Relaxed structures: HfSnSe2Te2

Sheets with different numbers of (100) layers were taken from layered HfSnSe2Te2, stacked as in the bulk. Indices refer to the conventional cell of the ordered crystal (Pm). On the hexagonal axes of the simpler crystal in which Sn and Hf aren't told apart, (100) is of the type {0001}. Each sheet stands free in vacuum, and its atoms and in-plane lattice relaxed.

A sheet of HfSnSe2Te2 (Pm), 1 layer, relaxed in PBE+D3(BJ) (GPAW):
6
Lattice="3.8225 0 0 0 6.9285 0 0 0 16.3789" pbc="T T F"
Te 0 2.494 6.545
Te 1.911 5.481 6.473
Sn 0 0.053 8.146
Hf 1.911 3.463 8.593
Se 1.911 1.15 9.822
Se 0 4.68 9.909

A sheet of HfSnSe2Te2 (Pm), 2 layers, relaxed in PBE+D3(BJ) (GPAW):
12
Lattice="3.8131 0 0 0 6.9311 0 0 0 22.8384" pbc="T T F"
Te 0 2.491 6.509
Te 1.907 5.509 6.46
Sn 0 0.071 8.132
Hf 1.907 3.457 8.544
Se 1.907 1.165 9.821
Se 0 4.678 9.862
Te 0 2.552 13.022
Te 1.907 5.59 12.971
Sn 0 0.133 14.644
Hf 1.907 3.54 15.06
Se 1.907 1.229 16.313
Se 0 4.738 16.397
